Relaxed structures from a DFT study of interstitial Ru in SiC (F-43m)

They can include metastable forms and reference structures, such as a clean host or a free molecule. Learned potentials proposed many of the starting structures, and made any amorphous part.

A periodic cell (C36RuSi36, charge -1, atomic moments summing to 0.6 μB), relaxed in r2SCAN:
73
Lattice="0 -4.3567 8.7134 8.7134 0 4.3567 -4.3567 8.7134 0" pbc="T T T"
C 1.107 1.067 1.088
C -0.994 3.203 1.215
Si 2.174 -0.016 2.189
Si 0.04 2.153 2.205
Si 0.017 6.544 2.171
Si -2.163 4.364 2.266
C 1.084 -1.075 3.284
C -1.078 1.075 3.283
C 3.246 1.058 3.26
C 1.126 3.264 3.282
C -1.06 5.474 3.279
C 3.262 5.468 3.264
C 1.096 7.637 3.266
Si 4.355 0.002 4.348
Si 6.54 2.095 4.345
Si -2.164 2.179 4.347
Si 0.027 4.37 4.342
Si 4.279 4.365 4.346
Si 0.004 0.004 4.366
Si 2.203 2.17 4.351
Si -2.176 6.55 4.354
Si 2.182 6.559 4.355
C 3.274 -1.087 5.437
C 1.106 1.092 5.423
C -1.073 3.288 5.412
C -3.267 5.461 5.435
C 1.107 5.456 5.44
C 5.436 1.078 5.458
C 3.262 3.263 5.456
C 3.258 7.648 5.45
C 5.391 5.525 5.576
Si -0.015 -2.165 6.535
Si 2.185 0.007 6.514
Si 6.533 0.009 6.544
Si 0.076 2.245 6.488
Si 4.367 2.191 6.529
Si -2.17 4.369 6.508
Si 2.205 4.38 6.534
Si 0.003 6.535 6.522
Si 4.335 6.569 6.567
C 1.122 -1.109 7.592
C 5.441 -1.098 7.617
C 3.259 1.095 7.602
C -3.268 3.301 7.597
C 1.14 3.312 7.611
C 5.441 3.262 7.64
C -1.077 5.433 7.607
C 3.264 5.451 7.628
C -0.798 1.332 7.706
Ru -2.126 0.054 8.517
Si 0.004 -4.353 8.712
Si 2.176 -2.202 8.69
Si 6.522 -2.204 8.693
Si 0.157 0.005 8.722
Si 4.328 -0.008 8.679
Si 2.198 2.197 8.706
Si -2.169 2.315 8.717
Si 0.019 4.349 8.693
Si 4.357 4.367 8.714
C 5.415 1.095 9.743
C 5.443 -3.29 9.778
C 3.242 -1.106 9.768
C 7.623 -1.121 9.752
C 1.151 1.109 9.836
C -1.06 3.307 9.828
C 3.285 3.27 9.801
Si 6.377 -0.147 10.712
Si 4.298 -2.245 10.841
Si 2.202 -0.005 10.898
Si 4.377 2.172 10.894
Si 2.181 4.352 10.876
C 5.27 -1.252 11.91
C 7.635 -3.287 11.962

A periodic cell (C36RuSi36), relaxed in r2SCAN:
73
Lattice="0 -4.3567 8.7134 8.7134 0 4.3567 -4.3567 8.7134 0" pbc="T T T"
C 1.105 1.069 1.095
C -1.004 3.198 1.167
Si 2.173 -0.004 2.198
Si 0.041 2.155 2.206
Si -2.158 4.353 2.25
Si 2.213 4.353 2.203
Si 0.009 6.532 2.168
C 1.079 -1.088 3.275
C -1.083 1.08 3.276
C 3.261 1.073 3.265
C 1.119 3.264 3.283
C -1.072 5.463 3.271
C 3.272 5.47 3.272
C 1.088 7.633 3.26
Si -2.169 2.183 4.339
Si 2.201 2.169 4.347
Si 0.021 4.369 4.344
Si -0.005 -0.002 4.357
Si 4.356 -0.002 4.351
Si 8.69 0.035 4.359
Si 6.537 2.118 4.37
Si 4.267 4.367 4.361
Si -2.18 6.543 4.351
Si 2.174 6.557 4.352
C 3.274 -1.093 5.433
C 1.116 1.078 5.404
C -1.079 3.283 5.42
C -3.27 5.456 5.43
C 1.102 5.453 5.437
C 3.254 7.644 5.449
C 5.432 1.083 5.461
C 3.253 3.262 5.46
C 5.359 5.472 5.564
Si -0.008 -2.174 6.535
Si 2.181 -0.009 6.516
Si 6.527 0.007 6.546
Si 4.355 2.185 6.534
Si 0.109 2.256 6.452
Si -2.17 4.377 6.511
Si 2.191 4.379 6.537
Si 0.003 6.532 6.52
Si 4.314 6.561 6.573
C 1.159 -1.162 7.603
C 5.435 -1.096 7.617
C -0.575 1.11 7.611
C 3.244 1.09 7.599
C -3.304 3.344 7.591
C 1.125 3.305 7.626
C 5.441 3.264 7.628
C -1.064 5.425 7.608
C 3.251 5.444 7.631
Ru -2.039 0.256 8.435
Si 2.207 -2.227 8.702
Si 6.516 -2.205 8.692
Si 4.316 -0.006 8.669
Si 2.192 2.186 8.711
Si 0.013 4.353 8.699
Si 4.354 4.364 8.712
Si 0.239 -0.059 8.763
Si -2.334 2.387 8.811
C 5.395 1.11 9.722
C 5.438 -3.278 9.792
C 3.259 -1.103 9.788
C 7.612 -1.118 9.758
C -1.078 3.303 9.818
C 3.274 3.274 9.799
C 1.167 1.1 9.859
Si 6.35 -0.118 10.678
Si 4.319 -2.222 10.869
Si 4.366 2.185 10.888
Si 2.175 4.356 10.88
C 7.611 -3.261 11.967
C 5.318 -1.202 11.976

A periodic cell (C36RuSi36, atomic moments summing to 1.3 μB), relaxed in r2SCAN:
73
Lattice="0 -4.3567 8.7134 8.7134 0 4.3567 -4.3567 8.7134 0" pbc="T T T"
C 1.104 1.072 1.092
C -1.028 3.161 1.195
Si 2.177 -0.004 2.196
Si 0.032 2.139 2.22
Si 0.01 6.539 2.164
Si -2.172 4.368 2.272
C 1.088 -1.08 3.28
C -1.082 1.07 3.292
C 3.264 1.069 3.261
C 1.12 3.266 3.274
C -1.066 5.471 3.271
C 3.266 5.468 3.262
C 1.093 7.63 3.259
Si 4.355 -0.007 4.348
Si -2.167 2.182 4.349
Si 2.209 2.172 4.343
Si 0.028 4.378 4.338
Si 0.012 -0.001 4.364
Si 8.701 0.019 4.36
Si 6.53 2.088 4.353
Si 4.269 4.367 4.359
Si -2.175 6.548 4.356
Si 2.18 6.558 4.355
C 3.277 -1.093 5.439
C 1.127 1.089 5.41
C -1.076 3.299 5.406
C -3.263 5.455 5.435
C 1.108 5.454 5.439
C 5.431 1.074 5.459
C 3.26 3.262 5.457
C 3.255 7.648 5.452
C 5.338 5.501 5.57
Si 0.099 2.262 6.44
Si -0.004 -2.176 6.531
Si 2.195 0.004 6.514
Si 6.529 0.004 6.549
Si 4.362 2.186 6.531
Si -2.167 4.37 6.513
Si 2.199 4.379 6.536
Si 0.008 6.533 6.525
Si 4.315 6.571 6.583
C -0.874 1.209 7.46
C 1.138 -1.125 7.596
C 5.441 -1.097 7.625
C 3.263 1.092 7.606
C -3.286 3.317 7.602
C 1.127 3.296 7.613
C 5.438 3.262 7.638
C -1.071 5.43 7.61
C 3.254 5.447 7.638
Ru -2.029 0.168 8.547
Si 2.197 -2.21 8.701
Si 6.522 -2.203 8.701
Si 4.333 -0.006 8.686
Si 2.199 2.192 8.701
Si 0.018 4.353 8.694
Si 4.354 4.365 8.718
Si 0.187 -0.073 8.774
Si -2.267 2.361 8.801
C 5.442 -3.282 9.787
C 3.258 -1.102 9.782
C 7.634 -1.124 9.758
C 1.143 1.105 9.82
C 5.418 1.1 9.753
C -1.066 3.307 9.821
C 3.277 3.268 9.8
Si 6.447 -0.088 10.711
Si 4.321 -2.225 10.862
Si 2.205 -0.004 10.896
Si 4.369 2.181 10.89
Si 2.178 4.352 10.875
C 5.324 -1.205 11.936
C 7.625 -3.275 11.962

A periodic cell (C72RuSi72, charge +2), relaxed in r2SCAN:
145
Lattice="-8.7134 -6.535 6.535 -8.7134 -6.535 -6.535 8.7134 -6.535 6.535" pbc="T T T"
Si -8.708 -6.533 -6.531
Si -6.534 -6.528 -4.349
C -7.621 -7.624 -3.267
C -5.444 -5.441 -3.266
Si -13.072 -10.888 -2.174
Si -10.898 -8.719 -2.185
Si -6.53 -8.71 -2.181
Si -8.71 -6.535 -2.184
Si -4.354 -6.529 -2.182
C -14.157 -11.978 -1.082
C -9.784 -11.963 -1.083
C -11.98 -9.803 -1.089
C -7.621 -9.797 -1.091
C -3.268 -9.811 -1.091
C -9.819 -7.618 -1.108
C -5.444 -7.618 -1.091
C -3.266 -5.445 -1.088
Si -13.074 -13.029 0.043
Si -10.892 -10.886 0.001
Si -6.552 -10.911 -0.014
Si -2.14 -10.892 -0.042
Si -8.749 -8.716 -0.042
Si -4.339 -8.698 -0.015
Si 0.003 -8.721 0.001
Si -6.528 -6.494 -0.04
Si -2.181 -6.533 -0.002
Si -4.355 -4.351 -0.006
Si -0.036 -4.354 0.043
Si -2.179 -2.184 -0.001
C -3.184 -12.067 1.005
C -7.706 -7.539 1.005
C -14.158 -14.153 1.094
C -9.785 -14.153 1.109
C -11.971 -11.964 1.108
C -7.626 -11.982 1.089
C 1.091 -11.981 1.091
C -9.799 -9.798 1.086
C -5.445 -9.804 1.057
C -1.09 -9.809 1.086
C -3.267 -7.625 1.087
C 1.083 -7.642 1.107
C -1.106 -5.452 1.108
C -5.444 -5.443 1.085
C -3.269 -3.267 1.089
C 1.093 -3.272 1.091
C -1.071 -1.108 1.083
Si -4.202 -11.047 2.024
Si -6.688 -8.558 2.024
Si -13.072 -15.245 2.185
Si -10.892 -13.071 2.187
Si -6.553 -13.084 2.163
Si -2.14 -13.113 2.182
Si -13.068 -10.883 2.188
Si -8.727 -10.91 2.163
Si 0.005 -10.894 2.178
Si -10.893 -8.713 2.178
Si -2.165 -8.698 2.16
Si 2.179 -8.723 2.187
Si -4.338 -6.521 2.16
Si 0.002 -6.537 2.184
Si -2.186 -4.351 2.184
Si 2.182 -4.361 2.182
Si 0.01 -2.184 2.184
C -11.982 -14.159 3.269
C -7.622 -14.163 3.275
C -3.27 -14.163 3.261
C -9.8 -11.985 3.275
C -5.446 -12.014 3.269
C -1.089 -11.985 3.262
C -11.973 -9.803 3.269
C -7.655 -9.803 3.269
Ru -5.443 -9.804 3.269
C -3.234 -9.804 3.269
C 1.084 -9.802 3.268
C -9.799 -7.622 3.263
C -5.444 -7.592 3.268
C -1.092 -7.622 3.271
C 3.268 -7.628 3.267
C -3.268 -5.443 3.274
C 1.091 -5.446 3.266
C -1.088 -3.267 3.267
C 3.268 -3.269 3.268
Si 2.179 -10.883 4.349
Si 4.357 -8.722 4.348
Si -10.899 -15.256 4.352
Si -6.531 -15.254 4.361
Si -8.75 -13.113 4.357
Si -4.339 -13.086 4.376
Si -10.893 -10.893 4.359
Si -2.163 -10.911 4.375
Si -8.725 -8.695 4.376
Si 0.003 -8.712 4.358
Si -6.548 -6.52 4.375
Si -2.141 -6.494 4.354
Si 2.177 -6.541 4.35
Si 0.008 -4.35 4.351
Si 4.354 -4.362 4.353
Si -6.688 -11.048 4.511
Si -4.201 -8.56 4.513
C -7.621 -16.339 5.447
C -3.265 -11.984 5.448
C 1.083 -11.963 5.43
C -9.799 -9.808 5.45
C -1.09 -9.798 5.449
C 3.268 -9.801 5.442
C -7.622 -7.622 5.447
C 1.088 -7.624 5.445
C 5.453 -7.641 5.429
C 3.266 -5.452 5.443
C -9.82 -14.18 5.454
C -5.444 -14.164 5.452
C -7.705 -12.066 5.532
C -5.443 -9.802 5.48
C -3.184 -7.539 5.531
Si -6.535 -17.422 6.543
Si -4.353 -15.255 6.542
Si -2.18 -13.074 6.538
Si 0.002 -10.885 6.535
Si -6.549 -8.694 6.549
Si 2.176 -8.718 6.529
Si 4.351 -6.576 6.494
Si 0.003 -6.538 6.533
Si -6.528 -13.112 6.577
Si -4.337 -10.91 6.551
Si -2.14 -8.716 6.578
C -5.444 -16.338 7.629
C -3.265 -14.161 7.625
C -5.443 -11.987 7.627
C -1.106 -11.963 7.618
C -3.268 -9.796 7.629
C 1.091 -9.802 7.624
C 3.265 -7.626 7.619
Si -4.354 -13.077 8.719
Si -0.036 -13.029 8.716
Si -2.185 -10.886 8.72
Si 2.182 -10.888 8.71
Si 0.008 -8.72 8.72
Si 4.353 -8.717 8.709
C -3.269 -11.983 9.803
C 1.093 -11.979 9.797
C -1.089 -9.804 9.804
C 3.268 -9.803 9.802
Si -2.179 -13.071 10.886
Si 0.009 -10.888 10.886
C -1.07 -11.989 11.963

A periodic cell (C72RuSi72), relaxed in r2SCAN:
145
Lattice="-8.7134 -6.535 6.535 -8.7134 -6.535 -6.535 8.7134 -6.535 6.535" pbc="T T T"
C -9.801 -7.615 -5.453
Si -8.714 -8.698 -4.369
Si -6.544 -6.529 -4.344
C -9.799 -9.786 -3.282
C -5.446 -9.799 -3.269
C -7.628 -7.619 -3.266
C -5.47 -5.44 -3.242
Si -8.603 -10.81 -2.254
Si -13.06 -10.893 -2.175
Si -4.362 -10.891 -2.177
Si -10.885 -8.689 -2.19
Si -6.515 -8.687 -2.18
Si -4.357 -6.526 -2.173
C -14.177 -11.967 -1.1
C -9.274 -11.963 -1.09
C -5.451 -11.98 -1.088
C -7.587 -9.754 -1.083
C -3.27 -9.809 -1.087
C -12.027 -9.717 -1.111
C -9.803 -7.614 -1.09
C -5.436 -7.611 -1.087
C -3.255 -5.447 -1.091
Si -17.422 -13.067 0
Si -4.361 -13.071 0.003
Si -6.523 -10.883 0.007
Si -2.179 -10.9 -0.005
Si -8.71 -8.694 -0.004
Si -4.356 -8.714 -0.004
Si -6.544 -6.531 -0.008
Si -2.174 -6.538 -0.005
Si -4.344 -4.364 -0.004
Si -0.004 -4.351 -0.003
Si -2.179 -2.167 -0.003
Si -8.468 -13.128 0.063
Si -11.059 -10.671 0.113
C -14.183 -14.172 1.106
C -5.436 -14.167 1.099
C -3.271 -11.981 1.084
C 1.094 -11.979 1.09
C -9.799 -9.751 1.117
C -5.439 -9.795 1.091
C -1.087 -9.818 1.073
C -7.628 -7.616 1.089
C -3.266 -7.63 1.079
C 1.085 -7.621 1.085
C -5.457 -5.448 1.068
C -1.09 -5.442 1.082
C -3.263 -3.259 1.081
C 1.085 -3.266 1.087
C -9.731 -14.232 1.174
C -12.079 -11.97 1.207
C -7.54 -11.969 1.165
Si -2.18 -8.742 2.147
Si -4.389 -6.543 2.134
Si -8.671 -15.279 2.213
Si -4.348 -15.25 2.183
Si -13.069 -15.248 2.182
Si -6.493 -13.078 2.225
Si -2.179 -13.064 2.17
Si -13.113 -10.87 2.22
Si -8.711 -10.897 2.178
Si -4.355 -10.895 2.175
Si 0.002 -10.891 2.176
Si -10.893 -8.68 2.207
Si -6.545 -8.715 2.17
Si 2.168 -8.703 2.183
Si 0.001 -6.529 2.162
Si 2.197 -4.352 2.155
Si -2.172 -4.344 2.156
Si -10.876 -13.086 2.258
C -1.089 -7.65 3.219
C -3.316 -5.422 3.183
C 1.123 -5.45 3.223
C -9.791 -16.354 3.287
C -5.438 -16.34 3.273
C -11.988 -14.175 3.286
C -7.6 -14.166 3.293
C -3.262 -14.149 3.261
C -9.791 -11.972 3.284
C -5.422 -11.978 3.291
C -1.089 -11.98 3.26
C -11.982 -9.79 3.278
C -7.631 -9.8 3.267
C -3.27 -9.811 3.258
C 1.082 -9.798 3.269
C -9.801 -7.605 3.285
C -5.459 -7.629 3.253
C 3.273 -7.622 3.263
Si -2.356 -6.652 4.137
Si -2.176 -10.893 4.35
Si -4.4 -8.754 4.336
Si -6.54 -6.538 4.348
Si -8.706 -17.435 4.368
Si -10.887 -15.263 4.365
Si -6.521 -15.251 4.37
Si -8.705 -13.078 4.364
Si -4.343 -13.063 4.367
Si -0.004 -13.064 4.353
Si -10.889 -10.881 4.361
Si -6.547 -10.902 4.356
Si 2.165 -10.887 4.369
Si -8.712 -8.708 4.359
Si -0.001 -8.709 4.366
Si 4.357 -8.708 4.362
Si 2.188 -6.539 4.352
C -9.801 -14.165 5.446
C -7.635 -11.979 5.449
C 1.077 -11.98 5.447
C -9.803 -9.792 5.447
C -5.47 -9.825 5.443
C -1.08 -9.815 5.442
C 3.291 -9.822 5.446
C -3.375 -7.739 5.437
C 1.169 -7.695 5.437
C -7.62 -7.622 5.447
C 5.442 -7.617 5.448
C -9.799 -18.519 5.451
C -7.62 -16.337 5.45
C -5.456 -14.135 5.452
C -3.255 -11.976 5.45
Ru -2.031 -6.274 6.269
Si -6.54 -17.415 6.542
Si -8.711 -15.251 6.533
Si -4.388 -15.203 6.546
Si -6.544 -13.059 6.536
Si -2.174 -13.063 6.541
Si -4.357 -10.894 6.529
Si 0.008 -10.895 6.546
Si 2.219 -8.756 6.545
Si -6.544 -8.722 6.533
Si -4.458 -6.533 6.534
Si -2.165 -8.787 6.554
C -5.458 -16.321 7.632
C -3.267 -14.146 7.632
C -5.437 -11.98 7.614
C -1.089 -11.977 7.633
C -3.275 -9.817 7.643
C 1.111 -9.824 7.635
Si -4.357 -13.064 8.716
Si 0.002 -13.063 8.719
Si -2.174 -10.896 8.731
Si 2.191 -10.902 8.719
C -3.271 -11.98 9.811
C 1.094 -11.982 9.806
Si -2.18 -13.062 10.902

A periodic cell (C72RuSi72, charge -1, atomic moments summing to 0.6 μB), relaxed in r2SCAN:
145
Lattice="-8.7134 -6.535 6.535 -8.7134 -6.535 -6.535 8.7134 -6.535 6.535" pbc="T T T"
Si -6.535 -6.527 -4.348
C -7.624 -7.617 -3.271
C -5.465 -5.435 -3.245
Si -8.647 -10.825 -2.216
Si -10.886 -8.704 -2.191
Si -6.51 -8.688 -2.187
Si -8.714 -6.535 -2.182
Si -4.358 -6.522 -2.174
C -14.182 -11.967 -1.101
C -11.992 -9.766 -1.105
C -7.575 -9.753 -1.096
C -3.269 -9.814 -1.089
C -9.801 -7.623 -1.093
C -5.434 -7.61 -1.089
C -3.259 -5.441 -1.089
C -9.523 -11.721 -0.983
Si -8.562 -13.067 0.019
Si -6.525 -10.877 -0.002
Si -2.179 -10.904 -0.007
Si -10.886 -10.746 0.017
Si -8.701 -8.703 -0.005
Si -4.357 -8.717 -0.009
Si -6.537 -6.532 -0.008
Si -2.175 -6.538 -0.005
Si -4.351 -4.356 -0.002
Si -2.175 -2.175 0.001
C -14.179 -14.172 1.104
C -7.563 -11.963 1.138
C -3.27 -11.992 1.078
C 1.092 -11.978 1.092
C -5.439 -9.799 1.086
C -1.088 -9.822 1.073
C -9.78 -9.749 1.134
C -7.625 -7.615 1.081
C -3.267 -7.633 1.074
C 1.084 -7.624 1.088
C -5.449 -5.448 1.072
C -1.088 -5.447 1.083
C -3.263 -3.264 1.087
C 1.09 -3.269 1.086
C -1.085 -1.082 1.082
C -9.727 -14.225 1.221
C -12.044 -11.913 1.224
Si -2.186 -8.745 2.147
Si -4.38 -6.55 2.145
Si -8.683 -15.281 2.212
Si -6.516 -13.081 2.206
Si -2.179 -13.071 2.172
Si -13.094 -10.861 2.213
Si -8.707 -10.89 2.184
Si -4.361 -10.911 2.165
Si 0.002 -10.891 2.181
Si -10.887 -8.695 2.207
Si -6.55 -8.717 2.163
Si 2.17 -8.704 2.184
Si -8.709 -6.534 2.182
Si 0.003 -6.529 2.172
Si -2.17 -4.354 2.168
Si 2.192 -4.357 2.164
Si 0.005 -2.168 2.165
Si -10.887 -13.071 2.276
C -3.275 -9.837 3.236
C -1.085 -7.658 3.21
C -5.471 -7.637 3.237
C -3.298 -5.441 3.208
C 1.107 -5.439 3.244
C -1.083 -3.248 3.244
C -11.995 -14.176 3.292
C -7.6 -14.175 3.293
C -3.266 -14.154 3.262
C -9.783 -11.967 3.294
C -5.435 -11.99 3.278
C -1.089 -11.986 3.259
C -11.982 -9.78 3.293
C -7.621 -9.806 3.271
C 1.081 -9.794 3.273
C -9.795 -7.612 3.285
C 3.271 -7.621 3.268
C 3.273 -3.265 3.261
Si -2.338 -6.693 4.171
Si -2.182 -10.902 4.345
Si -4.42 -8.784 4.306
Si -6.535 -6.544 4.347
Si 2.184 -6.528 4.345
Si -10.89 -15.265 4.36
Si -6.518 -15.257 4.372
Si -8.706 -13.084 4.364
Si -4.35 -13.072 4.364
Si -10.887 -10.878 4.364
Si -6.551 -10.917 4.358
Si 2.167 -10.885 4.366
Si -8.705 -8.715 4.36
Si -0.014 -8.7 4.366
Si 4.356 -8.704 4.368
Si -4.338 -4.371 4.367
Si 4.354 -4.358 4.352
C -9.806 -14.17 5.445
C -3.259 -11.986 5.447
C 1.083 -11.983 5.447
C -5.478 -9.847 5.438
C -1.074 -9.831 5.432
C -3.436 -7.795 5.375
C -7.616 -7.627 5.447
C 1.127 -7.641 5.429
C 3.266 -5.444 5.444
C -7.623 -16.341 5.451
C -5.44 -14.157 5.457
C -7.632 -11.997 5.453
C -9.797 -9.796 5.453
C 3.272 -9.805 5.451
C 5.446 -7.62 5.455
Ru -2.131 -6.484 6.34
Si -6.537 -17.417 6.543
Si -8.712 -15.253 6.533
Si -4.359 -15.239 6.547
Si -6.535 -13.075 6.539
Si -2.173 -13.072 6.539
Si -8.71 -10.894 6.536
Si -4.361 -10.903 6.529
Si 0.008 -10.899 6.543
Si -2.175 -8.81 6.527
Si -6.534 -8.728 6.529
Si 2.187 -8.726 6.541
Si -8.704 -6.536 6.535
Si -4.45 -6.536 6.526
Si 4.35 -6.539 6.534
C -5.459 -16.32 7.634
C -3.26 -14.157 7.633
C -5.439 -11.99 7.621
C -1.086 -11.984 7.63
C -3.276 -9.828 7.64
C 1.109 -9.822 7.632
C 3.27 -7.631 7.63
Si -4.353 -13.073 8.716
Si -2.175 -10.902 8.726
Si 2.192 -10.902 8.717
Si -4.35 -8.711 8.709
Si 4.36 -8.719 8.717
C -3.265 -11.989 9.811
C 1.095 -11.985 9.803
C -1.081 -9.829 9.824
C 3.279 -9.812 9.81
Si -2.175 -13.071 10.9
Si 0.007 -10.906 10.902
C -1.084 -11.99 11.988

A periodic cell (C72RuSi72, charge +1, atomic moments summing to 0.2 μB), relaxed in r2SCAN:
145
Lattice="-8.7134 -6.535 6.535 -8.7134 -6.535 -6.535 8.7134 -6.535 6.535" pbc="T T T"
Si -6.535 -6.528 -4.35
C -7.621 -7.623 -3.267
C -5.444 -5.44 -3.266
Si -13.072 -10.887 -2.174
Si -8.704 -10.882 -2.184
Si -10.9 -8.718 -2.187
Si -6.531 -8.709 -2.182
Si -8.711 -6.532 -2.185
Si -4.354 -6.529 -2.183
C -14.158 -11.978 -1.083
C -9.783 -11.96 -1.086
C -11.98 -9.802 -1.09
C -7.62 -9.796 -1.092
C -3.27 -9.812 -1.092
C -9.82 -7.617 -1.109
C -5.445 -7.617 -1.092
C -3.267 -5.445 -1.088
Si -17.42 -13.07 0.003
Si -13.072 -13.03 0.042
Si -10.891 -10.884 0
Si -6.547 -10.907 -0.012
Si -2.142 -10.892 -0.042
Si -8.748 -8.715 -0.043
Si -4.344 -8.701 -0.014
Si 0.002 -8.722 0
Si -6.531 -6.494 -0.04
Si -2.183 -6.535 -0.003
Si -4.356 -4.35 -0.006
Si -0.035 -4.356 0.042
Si -2.179 -2.186 -0.001
C -3.182 -12.07 1.001
C -7.709 -7.536 1.001
C -14.158 -14.152 1.094
C -9.784 -14.152 1.108
C -11.971 -11.962 1.107
C -7.626 -11.98 1.085
C 1.091 -11.981 1.089
C -9.799 -9.797 1.087
C -5.445 -9.804 1.051
C -1.09 -9.81 1.087
C -3.267 -7.626 1.083
C 1.082 -7.643 1.105
C -1.108 -5.453 1.108
C -5.444 -5.443 1.085
C -3.27 -3.266 1.088
C 1.093 -3.273 1.09
C -1.07 -1.109 1.084
Si -4.201 -11.055 2.03
Si -6.69 -8.549 2.03
Si -8.705 -15.254 2.186
Si -13.072 -15.245 2.183
Si -10.892 -13.069 2.186
Si -6.553 -13.077 2.162
Si -2.141 -13.111 2.18
Si -13.068 -10.883 2.187
Si -8.723 -10.909 2.165
Si 0.005 -10.894 2.177
Si -10.894 -8.712 2.176
Si -2.17 -8.698 2.161
Si 2.178 -8.722 2.186
Si -4.338 -6.527 2.16
Si 0 -6.537 2.184
Si -2.188 -4.35 2.184
Si 2.182 -4.36 2.181
Si 0.01 -2.185 2.183
C -11.982 -14.159 3.269
C -7.62 -14.162 3.274
C -3.271 -14.161 3.261
C -9.8 -11.984 3.275
C -5.446 -12.014 3.268
C -1.09 -11.984 3.261
C -11.974 -9.802 3.268
C -7.658 -9.803 3.268
Ru -5.443 -9.804 3.269
C -3.232 -9.804 3.267
C 1.084 -9.802 3.268
C -9.8 -7.623 3.262
C -5.444 -7.591 3.268
C -1.092 -7.622 3.272
C 3.268 -7.628 3.267
C -3.271 -5.444 3.273
C 1.09 -5.446 3.266
C -1.089 -3.267 3.266
C 3.267 -3.268 3.268
Si 2.178 -10.883 4.348
Si 4.358 -8.721 4.347
Si 2.176 -6.54 4.349
Si -10.9 -15.258 4.352
Si -6.531 -15.254 4.361
Si -8.749 -13.112 4.356
Si -4.34 -13.079 4.375
Si -10.895 -10.894 4.359
Si -2.168 -10.91 4.372
Si -8.721 -8.695 4.373
Si 0.003 -8.711 4.358
Si -6.549 -6.525 4.375
Si -2.142 -6.495 4.354
Si 4.354 -4.362 4.352
Si -6.69 -11.055 4.504
Si -4.2 -8.551 4.506
C -7.622 -16.339 5.447
C 1.082 -11.961 5.43
C -9.8 -9.809 5.448
C -1.091 -9.796 5.447
C 3.267 -9.801 5.441
C 1.088 -7.623 5.445
C 5.453 -7.642 5.429
C 3.267 -5.453 5.441
C -9.821 -14.181 5.452
C -5.444 -14.164 5.451
C -7.708 -12.069 5.534
C -3.266 -11.982 5.451
C -5.443 -9.801 5.484
C -7.623 -7.624 5.451
C -3.181 -7.536 5.534
Si -6.535 -17.421 6.541
Si -4.354 -15.255 6.54
Si -2.181 -13.071 6.538
Si -4.343 -10.906 6.548
Si 0 -10.884 6.535
Si -6.545 -8.698 6.547
Si 2.175 -8.717 6.529
Si 4.352 -6.574 6.494
Si 0.004 -6.535 6.532
Si -6.53 -13.111 6.575
Si -2.142 -8.715 6.577
C -5.444 -16.338 7.629
C -3.267 -14.16 7.623
C -5.445 -11.988 7.627
C -1.107 -11.961 7.619
C -3.27 -9.795 7.628
C 1.091 -9.802 7.623
C 3.265 -7.625 7.618
Si -4.354 -13.077 8.717
Si -0.036 -13.03 8.716
Si -2.186 -10.884 8.719
Si 2.181 -10.887 8.709
Si 4.352 -8.717 8.708
C -3.269 -11.983 9.802
C 1.094 -11.98 9.797
C -1.088 -9.803 9.803
C 3.268 -9.803 9.802
Si -2.179 -13.072 10.884
Si 0.009 -10.887 10.885
C -1.069 -11.99 11.962

A periodic cell (C36RuSi36, charge +2), relaxed in HSE06:
73
Lattice="0 -4.3567 8.7134 8.7134 0 4.3567 -4.3567 8.7134 0" pbc="T T T"
Si -4.35 8.707 0.013
C 1.1 1.075 1.098
C -1.082 3.256 1.095
Si -2.161 4.381 2.145
Si 2.217 -0.011 2.15
Si 0.022 2.179 2.179
Si 2.191 4.35 2.185
Si 0.019 6.527 2.185
C 1.179 -1.183 3.197
C -1.08 1.074 3.259
C 3.257 1.062 3.282
C 1.099 3.255 3.267
C -1.064 5.419 3.266
C 3.272 5.438 3.276
C 1.096 7.616 3.276
Si 0.158 -0.162 4.217
Si 2.179 2.177 4.345
Si 0.031 4.346 4.349
Si 4.361 -0.02 4.366
Si 6.548 2.129 4.404
Si 4.323 4.352 4.387
Si -2.129 6.488 4.37
Si 2.182 6.53 4.362
C 5.454 5.439 5.418
C 3.274 -1.105 5.456
Ru -1.079 1.079 5.456
C 1.112 1.075 5.457
C 5.443 1.063 5.472
C -1.077 3.274 5.456
C 3.239 3.26 5.454
C -3.257 5.439 5.454
C 1.096 5.44 5.453
C 3.274 7.617 5.453
Si 6.526 -0.032 6.545
Si 4.323 2.161 6.511
Si 2.208 4.39 6.542
Si 0.005 6.522 6.543
Si 4.362 6.505 6.503
Si 0.022 -2.192 6.564
Si 2.192 -0.028 6.559
Si -2.179 4.356 6.559
Si 0.162 2.317 6.696
C 5.371 3.341 7.55
C 1.102 -1.103 7.638
C 5.445 -1.102 7.637
C -1.073 1.083 7.648
C 3.272 1.081 7.636
C -3.257 3.266 7.635
C -1.077 5.437 7.636
C 3.275 5.47 7.631
C 1.18 3.341 7.714
Si 6.392 2.32 8.572
Si 2.19 -2.191 8.726
Si 6.521 -2.181 8.716
Si 0.028 -0.021 8.728
Si 4.357 -0.024 8.713
Si -2.176 2.192 8.715
Si 4.333 4.39 8.731
Si 2.224 2.167 8.763
Si 0.012 4.386 8.754
C 5.457 -3.262 9.833
C 3.277 -1.101 9.815
C 7.631 -1.114 9.817
C 1.103 1.08 9.81
C 5.436 1.08 9.815
C -1.062 3.255 9.794
C 3.292 3.27 9.828
Si 4.327 -2.218 10.904
Si 4.365 2.187 10.923
Si 2.186 4.352 10.913
Si 6.394 -0.16 11.052
C 7.633 -3.276 11.996
C 5.374 -1.18 12.075
